Relaxed structures from a DFT study of Si on Zr's site in Pb2ZrTiO6 (R3m)

They can include metastable forms and reference structures, such as a clean host or a free molecule. Learned potentials proposed many of the starting structures, and made any amorphous part.

A periodic cell (O36Pb12SiTi6Zr5), relaxed in r2SCAN:
60
Lattice="5.7339 -6.621 -4.7477 -2.867 8.2762 -4.7477 5.7339 6.621 4.7477" pbc="T T T"
O 4.337 2.437 -7.58
Ti 2.834 1.613 -6.197
O 4.343 5.695 -5.368
O 7.101 5.656 -5.399
O 5.595 -1.643 -5.302
O 4.242 0.783 -5.259
O 2.845 3.32 -5.308
O 1.458 5.943 -5.267
Pb 2.949 -1.521 -4.848
Pb 5.749 3.372 -4.792
Zr 8.611 5.067 -4
Zr 2.864 4.955 -3.908
Zr 5.794 0.001 -3.85
Si -0.005 9.579 -3.541
O 7.242 -1.079 -2.88
O 5.808 1.752 -2.858
O 7.145 4.087 -2.921
O 1.288 4.174 -2.871
O 4.432 4.188 -2.869
O 2.852 6.746 -2.895
O 4.179 9.083 -2.858
O 7.303 9.118 -2.875
O 4.202 -0.74 -2.76
O 8.545 6.736 -2.845
O 1.398 9.081 -2.828
O 1.544 -0.74 -2.723
Pb 8.604 1.955 -2.553
Pb 5.921 -3.42 -2.516
Pb 0.06 6.478 -2.448
Pb 5.731 6.548 -2.445
Pb 2.91 1.593 -2.245
Ti 2.88 -1.812 -1.618
Ti 8.582 -1.547 -1.486
Ti -0.066 3.298 -1.518
Ti 5.815 3.323 -1.514
Ti 2.906 8.199 -1.463
O 1.294 2.532 -0.598
O 7.242 2.53 -0.563
O 9.98 2.477 -0.576
O 4.434 2.598 -0.589
O 5.856 5.029 -0.577
O 1.434 7.395 -0.564
O 2.878 9.891 -0.567
O 8.608 -0.05 -0.505
O 4.313 7.433 -0.545
O 7.158 7.479 -0.513
O 4.374 12.538 -0.469
O 2.888 0.399 -0.204
Pb 5.532 -0.017 -0.064
Pb 2.859 4.539 -0.106
Pb 0.165 0.153 -0.028
Pb 5.714 9.834 -0.042
Zr 8.581 1.616 0.87
Zr 5.706 6.542 0.931
O 2.873 2.919 1.588
O 5.639 8.364 1.845
O 4.282 10.678 1.843
O 8.627 3.418 1.929
O 4.213 5.513 1.851
Pb 5.425 3.077 2.132

A periodic cell (O36Pb12SiTi6Zr5, charge +2), relaxed in r2SCAN:
60
Lattice="5.7339 -6.621 -4.7477 -2.867 8.2762 -4.7477 5.7339 6.621 4.7477" pbc="T T T"
O 4.122 2.428 -7.767
Ti 2.87 1.672 -6.232
O 7.157 5.575 -5.529
O 4.335 0.843 -5.334
O 2.852 3.341 -5.303
O 4.384 5.706 -5.289
O 5.773 -1.712 -5.25
O 1.48 5.901 -5.241
Pb 0.19 3.191 -4.751
Pb 5.75 3.324 -4.796
Zr 5.767 0.016 -3.831
Zr 2.917 4.994 -3.82
O 7.135 4.091 -2.975
O 1.051 9.12 -2.995
O 7.306 -0.999 -2.867
O 8.451 6.661 -2.874
O 2.836 6.821 -2.859
O 3.864 9.435 -2.937
O 1.631 -0.768 -2.813
O 1.387 4.08 -2.821
O 7.122 9.035 -2.814
O 4.294 -0.764 -2.728
O 5.822 1.739 -2.727
O 4.416 4.134 -2.718
Pb 2.101 11.066 -2.618
Pb 2.688 1.477 -2.466
Pb 8.664 1.889 -2.502
Pb 5.996 6.574 -2.5
Pb 0.076 6.719 -2.458
Pb 5.751 -3.316 -2.448
Ti 2.869 -1.771 -1.559
Ti 8.515 -1.568 -1.486
Ti 5.863 3.368 -1.54
Ti 0.023 3.29 -1.437
Ti 2.955 8.14 -1.443
O 7.456 2.667 -0.656
O 2.73 9.93 -0.671
O 6.067 5.097 -0.642
O 8.638 -0.061 -0.493
O 10.151 2.384 -0.488
O 1.46 7.456 -0.546
O 4.351 7.495 -0.5
O 7.229 7.531 -0.481
O 2.858 0.307 -0.401
O 1.522 2.402 -0.416
O 4.407 12.513 -0.44
Pb 11.35 0.039 -0.099
Pb 5.345 0.082 -0.144
O 4.773 2.742 -0.113
Pb 2.814 4.631 -0.098
Pb 8.612 5.006 -0.13
Zr 2.984 11.585 0.75
Si 2.495 1.46 0.858
Zr 8.509 1.686 0.9
Zr 5.726 6.483 0.906
O 2.746 2.995 1.645
O 4.317 5.321 1.794
O 8.696 3.445 1.939
O 5.836 8.279 1.93
O 4.321 10.579 1.94

A periodic cell (O36Pb12SiTi6Zr5, charge -2), relaxed in r2SCAN:
60
Lattice="5.7339 -6.621 -4.7477 -2.867 8.2762 -4.7477 5.7339 6.621 4.7477" pbc="T T T"
O 4.422 2.627 -7.657
O 3.064 0.177 -7.537
O 5.863 4.726 -6.756
Ti 2.809 1.626 -6.189
O 5.645 -1.63 -5.362
O 1.492 5.819 -5.395
O 4.345 0.941 -5.273
O 2.918 3.389 -5.34
O 7.298 6.112 -5.162
O 4.367 6.007 -4.994
Pb 2.91 -1.677 -4.825
Pb 5.641 3.19 -4.789
Zr 5.879 -0.088 -3.879
Zr 2.795 5.004 -3.891
Zr 8.572 5.109 -3.913
Si 0.011 10.217 -3.214
O 1.213 4.108 -2.997
O 4.23 -0.816 -2.929
O 4.349 4.182 -2.857
O 7.049 4.244 -2.907
O 2.702 6.806 -2.879
O 4.135 9.132 -2.882
O 7.341 9.144 -2.872
O 1.312 9.194 -2.943
O 7.243 -1.146 -2.83
O 5.953 1.674 -2.842
Pb 5.545 6.379 -2.608
Pb 5.551 -3.412 -2.513
Pb 8.725 1.705 -2.517
Pb -0.024 6.836 -2.466
Pb 2.897 1.522 -2.393
Ti 2.855 -1.704 -1.573
Ti 5.856 3.284 -1.569
Ti -0.091 3.386 -1.621
Ti 2.871 8.275 -1.499
Ti 8.557 -1.629 -1.396
O 1.269 2.406 -0.873
O 4.459 2.394 -0.809
O 2.86 -0.086 -0.675
O 8.597 0.114 -0.642
O 10.008 2.509 -0.594
O 5.731 4.983 -0.629
O 1.38 7.525 -0.588
O 4.261 7.503 -0.591
O 2.769 9.981 -0.59
O 4.38 12.314 -0.584
O 7.259 2.628 -0.537
O 7.207 7.487 -0.491
Pb 5.402 0.131 -0.095
Pb 0.297 0.271 -0.091
Pb 2.853 4.183 -0.098
Pb 5.63 9.855 -0.083
Zr 8.575 1.58 0.832
Zr 5.624 6.495 0.822
O 8.752 3.399 1.809
O 4.204 5.52 1.843
O 7.193 5.66 1.849
O 5.531 8.29 1.775
O 4.26 10.614 1.803
Pb 5.66 3.35 2.342

A periodic cell (O36Pb12SiTi6Zr5, charge +1, atomic moments summing to 0.9 μB), relaxed in r2SCAN:
60
Lattice="5.7339 -6.621 -4.7477 -2.867 8.2762 -4.7477 5.7339 6.621 4.7477" pbc="T T T"
O 4.173 2.452 -7.748
Ti 2.881 1.66 -6.228
O 7.108 5.649 -5.39
O 4.331 0.843 -5.33
O 2.834 3.333 -5.309
O 4.342 5.712 -5.32
O 5.793 -1.722 -5.247
O 1.465 5.902 -5.246
Pb 0.194 3.189 -4.752
Pb 5.831 3.359 -4.837
Zr 5.758 0.012 -3.854
Zr 2.918 4.993 -3.839
O 1.104 9.151 -3.016
O 7.268 -1.005 -2.865
O 7.175 4.086 -2.937
O 8.482 6.675 -2.859
O 4.02 9.198 -2.869
O 1.609 -0.778 -2.809
O 5.864 1.744 -2.788
O 1.405 4.06 -2.826
O 4.454 4.163 -2.789
O 2.772 6.781 -2.843
O 7.17 9.031 -2.833
O 4.266 -0.757 -2.741
Pb 5.814 -3.315 -2.464
Pb 8.59 1.904 -2.501
Pb 6.007 6.556 -2.495
Pb 0.121 6.762 -2.477
Pb 2.713 1.496 -2.417
Ti 2.869 -1.778 -1.57
Ti 8.539 -1.557 -1.467
Ti -0.007 3.295 -1.46
Ti 5.793 3.342 -1.55
Ti 2.987 8.165 -1.442
O 7.367 2.615 -0.599
O 6 5.048 -0.592
O 1.442 7.457 -0.56
O 2.762 9.9 -0.603
O 8.616 -0.044 -0.491
O 10.129 2.4 -0.499
O 4.348 7.472 -0.485
O 7.223 7.506 -0.495
O 2.852 0.288 -0.387
O 1.526 2.398 -0.417
O 4.571 2.627 -0.378
O 4.4 12.519 -0.444
Pb 5.35 0.072 -0.129
Pb 11.388 0.053 -0.075
Pb 2.759 4.648 -0.09
Pb 8.559 4.98 -0.109
Zr 2.986 11.595 0.749
Si 2.551 1.492 0.864
Zr 8.514 1.645 0.911
Zr 5.701 6.5 0.922
O 2.765 3.03 1.647
O 8.665 3.433 1.938
O 4.247 5.468 1.859
O 5.852 8.291 1.927
O 4.351 10.592 1.94
Pb 5.109 2.924 2.076

A periodic cell (O36Pb12SiTi6Zr5, charge +2), relaxed in r2SCAN:
60
Lattice="5.7339 -6.621 -4.7477 -2.867 8.2762 -4.7477 5.7339 6.621 4.7477" pbc="T T T"
O 4.207 2.548 -7.501
Ti 2.881 1.673 -6.192
O 5.943 -1.726 -5.313
O 4.27 0.809 -5.285
O 2.754 3.324 -5.272
O 4.229 5.897 -5.341
O 1.301 5.694 -5.227
O 7.108 5.773 -5.236
Pb 0.312 3.324 -4.989
Pb 5.915 3.309 -4.891
Zr 5.726 -0.004 -3.972
Zr 8.718 4.974 -3.943
Zr 3.002 5.062 -3.898
O 0.983 9.245 -3.283
O 5.967 1.751 -2.967
O 4.587 4.256 -2.986
O 4.36 -1.03 -2.908
O 7.378 -0.782 -2.934
O 7.238 4.091 -2.868
O 8.554 6.699 -2.854
O 4.064 9.09 -2.866
O 2.668 6.768 -2.848
O 7.152 9.005 -2.83
O 1.733 3.762 -2.658
Pb 8.384 1.549 -2.556
Pb 6.018 6.607 -2.573
Pb 0.148 6.969 -2.619
Pb 5.537 -3.214 -2.534
O 0.411 1.531 -2.534
Pb 2.562 1.815 -2.023
Ti 5.816 3.415 -1.665
Ti 2.803 -1.778 -1.646
Ti -0.127 3.37 -1.557
Ti 8.571 -1.638 -1.484
Ti 3.025 8.219 -1.46
O 4.323 2.463 -0.956
O 2.842 -0.018 -0.938
O 1.378 7.547 -0.687
O 4.251 12.389 -0.657
O 8.695 -0.005 -0.569
O 7.17 2.485 -0.589
O 5.822 4.982 -0.61
O 2.738 9.925 -0.609
O 10.141 2.473 -0.504
O 7.168 7.486 -0.518
O 4.285 7.483 -0.407
Pb 5.308 0.268 -0.236
Pb 11.368 0.081 -0.069
O 1.688 2.361 -0.098
Pb 2.8 4.876 -0.06
Pb 8.571 4.916 -0.144
Zr 8.482 1.58 0.836
Zr 5.763 6.539 0.88
Si 2.47 1.855 1.293
O 7.286 5.522 1.716
O 4.548 10.655 1.839
O 8.713 3.312 1.866
O 4.326 5.602 1.925
O 2.815 3.299 1.988
Pb 5.548 3.292 2.234

A periodic cell (O36Pb12SiTi6Zr5, charge +2), relaxed in r2SCAN:
60
Lattice="5.7339 -6.621 -4.7477 -2.867 8.2762 -4.7477 5.7339 6.621 4.7477" pbc="T T T"
O 3.041 0.185 -7.663
O 1.67 2.473 -7.567
Ti 2.721 1.545 -6.227
O 4.326 0.83 -5.363
Pb 5.508 3.45 -5.373
O 4.334 5.634 -5.256
O 1.382 5.682 -5.251
O 3.011 3.183 -5.221
O 7.078 5.757 -5.24
O 5.628 -1.738 -5.125
Pb 3.038 -1.71 -4.865
Zr 5.75 0.123 -3.982
Zr 2.82 4.804 -3.985
Zr 8.529 5.062 -3.985
O 2.052 7.942 -3.026
O -0.694 9.199 -2.894
O 4.158 -0.874 -2.837
O 2.876 6.722 -2.815
Pb -0.176 6.869 -2.785
O 7.059 -0.888 -2.698
O 1.393 4.01 -2.706
Pb 5.546 6.757 -2.747
Pb 5.75 -2.986 -2.639
O 5.49 1.72 -2.628
O 4.317 4.247 -2.635
O 7.167 4.157 -2.62
Pb 8.835 1.818 -2.543
O 4.462 8.99 -2.526
Pb 2.962 1.601 -2.276
Ti -0.017 3.443 -1.584
Ti 5.822 3.44 -1.65
Ti 2.855 -1.699 -1.541
Ti 8.598 -1.592 -1.534
Ti 3.002 8.282 -1.315
O 2.581 -0.185 -0.605
Pb 5.773 0.258 -0.544
O 9.941 2.48 -0.539
O 4.282 7.23 -0.469
O 7.161 7.319 -0.542
O 4.358 12.184 -0.503
O 8.484 -0.126 -0.376
O 6.953 2.364 -0.362
O 1.515 7.432 -0.42
Pb 0.166 0.204 -0.286
O 5.528 4.716 -0.259
O 2.904 9.818 -0.34
Pb 5.575 10.144 -0.3
O 1.342 2.396 -0.234
Pb 2.985 5.109 -0.186
O 3.95 2.122 -0.119
Si 2.603 2.124 0.816
Zr 8.667 1.612 0.875
Zr 5.768 6.623 0.9
Pb 5.873 3.4 1.798
O 8.538 3.339 1.886
O 2.759 3.394 1.851
O 7.084 5.53 1.94
O 4.116 5.794 1.964
O 4.353 10.659 1.961
O 5.683 8.238 2.107

A periodic cell (O36Pb12SiTi6Zr5, charge +1, atomic moments summing to 0.9 μB), relaxed in r2SCAN:
60
Lattice="5.7339 -6.621 -4.7477 -2.867 8.2762 -4.7477 5.7339 6.621 4.7477" pbc="T T T"
O 4.194 2.554 -7.538
Ti 2.877 1.66 -6.187
O 4.298 0.786 -5.302
O 1.369 5.499 -5.312
O 7.131 5.737 -5.324
O 4.294 5.832 -5.262
O 4.532 -4.236 -5.155
O 5.935 -1.805 -5.182
O 2.816 3.219 -5.169
Pb 0.277 3.375 -4.918
Pb 5.862 3.301 -4.83
Zr 5.713 -0.034 -3.957
Zr 8.662 5.011 -3.961
Zr 2.928 4.999 -3.896
O 1.006 9.266 -3.073
O 2.585 6.86 -3.01
O 7.377 -0.8 -2.913
O 5.967 1.736 -2.941
O 7.099 4.171 -2.938
O 8.528 6.702 -2.857
O 3.998 9.119 -2.95
O 4.389 -0.985 -2.781
O 1.454 3.982 -2.765
O 4.393 4.087 -2.796
O 7.141 9.029 -2.776
Pb 5.484 -3.215 -2.603
Pb 8.42 1.537 -2.572
O 0.176 1.637 -2.642
Pb 0.077 6.915 -2.642
Pb 6.043 6.611 -2.53
Pb 2.85 1.756 -2.293
Ti 2.802 -1.752 -1.587
Ti -0.12 3.369 -1.621
Ti 5.835 3.389 -1.584
Ti 8.547 -1.647 -1.476
Ti 2.972 8.23 -1.454
O 7.381 2.574 -0.668
O 1.42 7.435 -0.676
O 8.681 -0.015 -0.579
O 4.61 2.371 -0.605
O 5.917 4.961 -0.551
O 2.724 9.871 -0.572
O 4.316 12.269 -0.615
O 3.055 -0.278 -0.518
O 4.287 7.423 -0.518
O 7.177 7.429 -0.529
O 1.849 2.192 -0.213
Pb 0.008 0.278 -0.126
Pb 8.501 4.896 -0.13
Pb 5.231 0.253 -0.02
Pb 2.753 4.831 -0.047
Zr 8.523 1.582 0.82
Zr 5.745 6.62 0.914
Si 2.5 1.827 1.267
O 8.704 3.353 1.797
O 2.775 3.309 1.912
O 4.314 5.587 1.875
O 7.317 5.687 1.876
O 4.366 10.682 1.979
Pb 5.483 3.299 2.182

A periodic cell (O36Pb12SiTi6Zr5, charge -2), relaxed in r2SCAN:
60
Lattice="5.7339 -6.621 -4.7477 -2.867 8.2762 -4.7477 5.7339 6.621 4.7477" pbc="T T T"
O 4.385 2.657 -6.753
Ti 2.832 1.663 -6.115
O 5.629 -1.607 -5.377
O 1.42 5.684 -5.428
O 4.263 5.662 -5.335
O 7.057 5.696 -5.328
O 4.049 0.691 -5.019
Pb 2.923 -1.569 -4.88
O 2.521 3.144 -4.936
Pb 0.094 3.303 -4.94
Pb 5.822 3.449 -4.765
Zr 5.782 0.027 -3.92
Zr 2.843 5.01 -3.943
Zr 8.589 5.183 -3.933
Si -0.293 9.815 -3.172
O 1.069 4.368 -2.982
O 4.328 -1.094 -2.948
O 7.169 -1.057 -2.864
O 2.607 6.785 -2.904
O 4.074 9.115 -2.863
O 1.214 9.155 -2.884
O 5.724 1.733 -2.818
O 4.229 4.108 -2.793
O 7.023 4.271 -2.823
O 8.641 6.816 -2.789
O 7.2 9.111 -2.693
Pb 5.662 -3.095 -2.571
Pb 3.052 1.751 -2.493
Pb 8.736 1.879 -2.519
Pb 0.15 6.588 -2.523
Pb 5.803 6.594 -2.412
Ti 2.828 -1.775 -1.647
Ti -0.093 3.418 -1.632
Ti 8.541 -1.575 -1.507
Ti 5.812 3.332 -1.49
Ti 2.877 8.259 -1.5
O 1.418 2.672 -0.923
O 3.022 -0.123 -0.829
O 4.384 2.519 -0.579
O 7.2 2.523 -0.581
O 10.027 2.464 -0.567
O 5.619 4.984 -0.554
O 7.015 7.343 -0.577
O 4.186 7.426 -0.563
O 1.31 7.485 -0.602
O 2.708 9.916 -0.56
O 4.308 12.379 -0.557
O 8.501 -0.06 -0.536
Pb 0.755 0.479 -0.167
Pb 5.326 0.241 -0.108
Pb 2.939 4.522 -0.118
Zr 8.635 1.565 0.854
Zr 5.675 6.566 0.918
O 2.814 3.161 1.828
O 8.554 3.336 1.813
O 7.244 5.703 1.816
O 5.581 8.403 1.773
O 4.152 5.594 1.883
O 4.119 10.648 1.9
Pb 5.563 3.183 2.256

A periodic cell (O36Pb12SiTi6Zr5, charge +2), relaxed in r2SCAN:
60
Lattice="5.7339 -6.621 -4.7477 -2.867 8.2762 -4.7477 5.7339 6.621 4.7477" pbc="T T T"
O 3.208 0.33 -7.855
O 1.845 2.531 -7.839
Ti 2.785 1.604 -6.176
O 4.282 0.814 -5.37
O 5.592 -1.696 -5.252
O 2.958 3.246 -5.316
O 1.418 5.715 -5.331
O 4.348 5.673 -5.291
O 7.141 5.843 -5.226
Pb 2.977 -1.695 -4.868
Pb 5.454 3.324 -4.888
Pb -2.259 8.602 -4.499
Zr 8.575 5.009 -4.027
Zr 2.753 4.924 -3.869
Zr 5.733 0.018 -3.842
O -0.946 9.332 -2.956
O 2.87 6.714 -2.908
O 7.13 -1.002 -2.826
O 4.153 -0.867 -2.837
O 4.364 4.119 -2.826
O 4.357 9.008 -2.783
O 1.616 9.247 -2.761
O 5.587 1.746 -2.739
O 1.365 4.006 -2.739
O 7.181 4.168 -2.676
Pb 8.733 1.525 -2.645
Pb 5.362 6.587 -2.623
Pb 5.883 -3.18 -2.497
Pb -0.02 6.622 -2.479
Pb 2.81 1.602 -2.198
Ti 2.89 -1.796 -1.591
Ti -0.177 3.389 -1.614
Ti 5.899 3.375 -1.633
Ti 8.64 -1.654 -1.47
Ti 2.827 8.269 -1.444
O 9.759 2.589 -0.726
O 4.326 12.165 -0.676
O 2.505 -0.243 -0.575
O 0.994 2.191 -0.638
O 4.228 7.313 -0.618
O 7.136 7.408 -0.634
O 8.475 -0.034 -0.544
O 5.49 4.828 -0.454
O 1.405 7.436 -0.524
O 6.915 2.412 -0.373
O 2.966 9.785 -0.335
O 3.825 2.189 -0.203
Pb 5.532 9.931 -0.167
Pb 5.751 0.177 -0.053
Pb 2.963 4.84 -0.068
Zr 8.661 1.592 0.768
Zr 5.702 6.592 0.824
Si 3.281 1.867 1.322
O 5.423 8.399 1.728
O 8.576 3.367 1.789
O 4.418 10.918 1.844
O 3.031 3.357 1.946
O 7.118 5.63 1.851
O 4.095 5.833 1.878
Pb 5.997 3.423 2

A periodic cell (O78Pb26SiTi13Zr12), relaxed in r2SCAN:
130
Lattice="11.4679 -3.3105 4.7477 8.6009 1.6552 -9.4954 2.867 8.2762 9.4954" pbc="T T T"
O 10.009 2.467 -7.586
Ti 8.557 1.637 -6.227
O 7.166 0.814 -5.309
O 10.066 0.878 -5.292
O 8.66 3.301 -5.297
O 12.936 0.886 -5.192
Pb 11.21 3.28 -4.859
Zr 17.242 -0.011 -3.904
Zr 11.425 -0.006 -3.815
Zr 8.561 4.989 -3.831
O 12.952 -0.948 -2.871
O 18.744 -0.88 -2.85
O 15.655 -0.796 -2.887
O 5.654 1.748 -2.879
O 17.115 1.741 -2.859
O 6.974 4.161 -2.902
O 10.009 3.984 -2.774
O 12.8 4.07 -2.838
O 11.314 1.695 -2.7
Pb 14.534 1.553 -2.489
Pb 11.477 6.891 -2.512
Pb 8.609 1.665 -2.208
Ti 11.602 3.408 -1.631
Ti 14.29 -1.651 -1.495
Ti 17.213 3.335 -1.477
Ti 5.679 3.401 -1.546
O 8.535 -0.167 -0.626
O 14.302 0.004 -0.586
O 4.206 2.55 -0.597
O 15.733 2.463 -0.575
O 18.637 2.465 -0.571
O 7.002 2.57 -0.621
O 12.901 7.434 -0.577
O 10.053 7.518 -0.557
O 2.822 -0.006 -0.542
O 12.747 2.446 -0.489
O 11.341 4.899 -0.509
O 17.143 4.937 -0.501
O 9.664 2.276 -0.179
Pb 6.14 0.271 -0.095
Pb 0.085 0.037 -0.022
Pb 17.132 0.005 -0.048
Pb 11.366 0.233 -0.046
Pb 8.683 4.792 -0.043
Pb 14.452 5.086 -0.039
Zr 11.424 6.605 0.827
Zr 2.965 1.62 0.889
Zr 14.29 1.721 0.852
Si 8.906 1.849 1.258
O 7.51 1.036 1.614
O 15.743 0.718 1.808
O 11.394 -1.494 1.894
O 5.922 -1.422 1.89
O 12.786 0.802 1.882
O 4.567 0.903 1.912
O 8.681 3.325 1.948
O 2.858 3.4 1.868
O 14.337 3.449 1.906
O 20.037 3.402 1.909
O 7.262 5.661 1.86
O 9.942 5.741 1.883
O 13.001 5.818 1.869
O 15.705 5.815 1.886
O 18.713 5.756 1.869
O 11.578 8.373 1.891
O 10.063 0.909 1.954
Pb 14.408 -1.57 2.286
Pb 8.591 -1.383 2.252
Pb 5.876 3.222 2.273
Pb 11.596 3.391 2.33
Pb 17.264 3.435 2.292
Pb 14.098 8.167 2.279
Pb 8.508 8.281 2.306
Ti 5.639 -0.033 3.315
Ti 11.526 0.006 3.289
Ti 8.623 4.989 3.283
Ti 14.365 4.987 3.277
Ti 20.071 5.022 3.262
O 7.242 -0.71 4.148
O 17.078 1.74 4.135
O 10.056 -0.779 4.217
O 12.89 -0.83 4.216
O 5.889 1.673 4.154
O 11.531 1.678 4.19
O 4.326 4.096 4.166
O 7.202 4.145 4.217
O 10.069 4.204 4.203
O 12.923 4.18 4.203
O 18.627 4.176 4.18
O 15.797 4.261 4.227
O 8.566 6.64 4.155
O 20.051 6.643 4.193
O 14.308 6.679 4.167
Pb 8.52 1.606 4.718
Pb 14.362 1.614 4.736
Pb 11.439 6.539 4.707
Pb 5.669 6.638 4.718
Pb 17.185 6.554 4.729
Zr 11.452 3.242 5.635
Zr 5.749 3.327 5.596
Zr 17.236 3.269 5.629
Zr 8.588 8.279 5.635
O 15.669 2.47 6.636
O 11.462 5.018 6.578
O 5.704 5.058 6.612
O 17.304 5.054 6.623
O 10.047 7.299 6.607
O 12.804 7.318 6.618
O 4.305 7.358 6.645
O 7.026 7.415 6.613
O 7.221 2.436 6.655
O 9.921 2.437 6.668
O 12.966 2.422 6.691
Pb 14.31 4.865 7.048
Pb 11.541 -0.017 7.08
Pb 8.616 4.957 7.053
Ti 14.372 1.629 8.021
Ti 11.478 6.543 7.953
Ti 5.762 6.653 8.005
O 10.03 5.661 8.896
O 12.883 5.66 8.906
O 15.787 5.736 8.939
O 7.141 5.753 8.935
O 18.647 5.827 8.904
O 12.951 0.722 8.972
O 14.373 3.249 8.982
Pb 11.458 3.372 9.465
Zr 8.632 5.093 10.397
Zr 14.316 5.066 10.376
O 12.848 4.037 11.364

A periodic cell (O78Pb26SiTi13Zr12, charge +2), relaxed in r2SCAN:
130
Lattice="11.4679 -3.3105 4.7477 8.6009 1.6552 -9.4954 2.867 8.2762 9.4954" pbc="T T T"
O 10.112 2.399 -7.574
Ti 8.568 1.623 -6.229
O 7.167 0.836 -5.305
O 15.753 0.844 -5.339
O 10.063 0.86 -5.285
O 12.891 0.864 -5.332
O 8.71 3.297 -5.296
Pb 11.192 3.233 -4.851
Zr 17.261 -0.029 -3.894
Zr 11.399 -0.015 -3.793
Zr 8.552 4.945 -3.806
O 12.976 -0.895 -2.877
O 15.68 -0.823 -2.895
O 18.808 -0.817 -2.857
O 5.527 1.731 -2.935
O 17.098 1.739 -2.877
O 11.371 1.737 -2.763
O 7.095 3.967 -2.811
O 10.057 4.01 -2.774
O 12.855 4.097 -2.733
Pb 14.518 1.51 -2.506
Pb 11.501 6.894 -2.53
Pb 8.527 1.628 -2.224
Ti 5.592 3.407 -1.596
Ti 11.596 3.402 -1.62
Ti 14.3 -1.675 -1.504
Ti 17.194 3.303 -1.474
O 4.069 2.648 -0.693
O 8.181 -0.23 -0.609
O 2.86 -0.002 -0.572
O 14.353 -0.005 -0.584
O 6.754 2.259 -0.593
O 15.673 2.497 -0.624
O 12.91 7.427 -0.572
O 10.045 7.461 -0.574
O 18.584 2.406 -0.534
O 17.112 4.9 -0.478
O 12.674 2.379 -0.423
O 11.314 4.847 -0.429
O 9.56 2.223 -0.229
Pb 17.146 -0.071 -0.088
Pb 0.126 0.045 -0.043
Pb 11.444 0.219 -0.041
Pb 8.764 4.876 -0.044
Pb 14.454 5.058 -0.043
Pb 6.33 0.359 0.264
Zr 2.939 1.667 0.825
Zr 14.306 1.701 0.838
Zr 11.463 6.63 0.835
Si 9.019 1.896 1.308
O 6.025 -1.317 1.658
O 4.746 0.943 1.672
O 15.873 0.833 1.77
O 7.657 1.09 1.785
O 11.346 -1.537 1.934
O 12.897 0.687 1.922
O 10.233 0.991 1.921
O 2.895 3.379 1.901
O 8.83 3.388 1.948
O 14.339 3.445 1.877
O 19.996 3.382 1.916
O 7.251 5.653 1.865
O 9.932 5.821 1.894
O 12.987 5.787 1.904
O 15.718 5.832 1.892
O 18.71 5.774 1.886
O 11.565 8.38 1.901
Pb 14.401 -1.657 2.217
Pb 8.727 -1.59 2.296
Pb 5.794 3.427 2.293
Pb 11.675 3.456 2.276
Pb 17.225 3.458 2.283
Pb 8.521 8.213 2.282
Pb 14.13 8.225 2.294
Ti 5.689 -0.014 3.348
Ti 11.54 0.015 3.292
Ti 8.644 4.974 3.279
Ti 14.368 5.006 3.282
Ti 20.079 4.981 3.253
O 17.142 1.678 4.148
O 8.54 6.64 4.134
O 9.986 -0.716 4.183
O 5.782 1.645 4.169
O 11.561 1.66 4.217
O 4.34 4.136 4.181
O 7.209 4.118 4.192
O 12.966 4.144 4.208
O 15.812 4.207 4.188
O 18.644 4.189 4.201
O 14.303 6.653 4.215
O 20.129 6.654 4.157
O 12.801 -0.899 4.296
O 10.088 4.255 4.255
Pb 8.575 1.612 4.72
Pb 14.368 1.656 4.713
Pb 11.421 6.549 4.686
Pb 5.658 6.605 4.691
Pb 17.187 6.575 4.732
Zr 11.471 3.229 5.622
Zr 5.741 3.306 5.609
Zr 17.238 3.279 5.614
Zr 8.567 8.24 5.614
O 10.014 7.207 6.546
O 15.705 2.437 6.635
O 7.268 2.468 6.623
O 5.736 5.049 6.606
O 11.59 5.025 6.567
O 17.254 5.056 6.614
O 4.295 7.335 6.642
O 7.008 7.402 6.598
O 9.957 2.414 6.68
O 13.001 2.426 6.688
O 12.753 7.442 6.713
Pb 14.3 4.844 7.037
Pb 8.538 4.909 6.984
Pb 11.514 -0.031 7.093
Ti 11.433 6.44 7.916
Ti 14.334 1.622 8.025
Ti 5.781 6.644 7.996
O 10.049 5.51 8.82
O 12.858 5.72 8.93
O 7.167 5.754 8.909
O 18.638 5.797 8.878
O 12.929 0.767 8.989
O 14.36 3.276 8.952
O 15.779 5.771 8.952
Pb 11.477 3.308 9.453
Zr 8.647 5.029 10.327
Zr 14.324 5.047 10.358
O 12.844 4.014 11.344
